Relaxed structures: AgBiS

Films of AgBiS with (010) faces were cut to different thicknesses. Each has the bulk's composition, and bare surfaces. Indices refer to the conventional cell of the ordered crystal (Pnma). The in-plane lattice was held at the bulk's, and all atoms relaxed.

The (010) surface of AgBiS (Pnma), 4.4 Å film, relaxed in PBE (GPAW):
12
Lattice="6.3648 0 0 0 12.5199 0 0 0 15.2014" pbc="T T F"
S 5.119 3.858 5.996
S 4.428 10.118 5.996
Bi 4.462 0.062 6.92
Bi 5.085 6.322 6.92
Ag 0.328 3.046 7.587
Ag 3.51 3.214 7.615
Ag 2.854 9.306 7.587
Ag 6.037 9.474 7.615
Bi 1.28 6.197 8.282
Bi 1.903 12.457 8.282
S 1.937 2.402 9.205
S 1.246 8.661 9.205

The (010) surface of AgBiS (Pnma), 6.6 Å film, relaxed in PBE (GPAW):
18
Lattice="6.3648 0 0 0 12.5199 0 0 0 17.4027" pbc="T T F"
S 4.35 4.166 6.381
S 5.197 10.426 6.381
Bi 4.204 0.182 7.128
Bi 5.343 6.442 7.128
Ag 6.196 2.91 7.202
Ag 3.351 9.17 7.202
S 1.503 2.064 8.701
Ag 3.675 3.364 8.701
Bi 1.505 5.693 8.701
S 1.679 8.324 8.701
Ag 5.872 9.624 8.701
Bi 1.678 11.953 8.701
Ag 6.196 2.91 10.2
Ag 3.351 9.17 10.2
Bi 4.204 0.182 10.275
Bi 5.343 6.442 10.275
S 4.35 4.166 11.021
S 5.197 10.426 11.021

The (010) surface of AgBiS (Pnma), 8.8 Å film, relaxed in PBE (GPAW):
24
Lattice="6.3648 0 0 0 12.5199 0 0 0 19.6041" pbc="T T F"
Bi 4.108 0.174 6.247
Bi 5.439 6.434 6.247
S 3.999 4.332 6.496
S 5.548 10.592 6.496
Ag 5.512 2.567 7.289
Ag 4.035 8.827 7.289
S 1.209 2.159 8.539
S 1.973 8.419 8.539
Bi 0.971 6.02 8.567
Bi 2.211 12.28 8.567
Ag 3.3 4.109 8.854
Ag 6.247 10.369 8.854
Ag 0.118 2.151 10.75
Ag 3.065 8.41 10.75
Bi 4.154 0.24 11.037
Bi 5.394 6.5 11.037
S 4.392 4.101 11.065
S 5.155 10.361 11.065
Ag 2.33 3.693 12.315
Ag 0.853 9.953 12.315
S 0.817 1.928 13.108
S 2.365 8.188 13.108
Bi 0.925 6.086 13.357
Bi 2.257 12.346 13.357
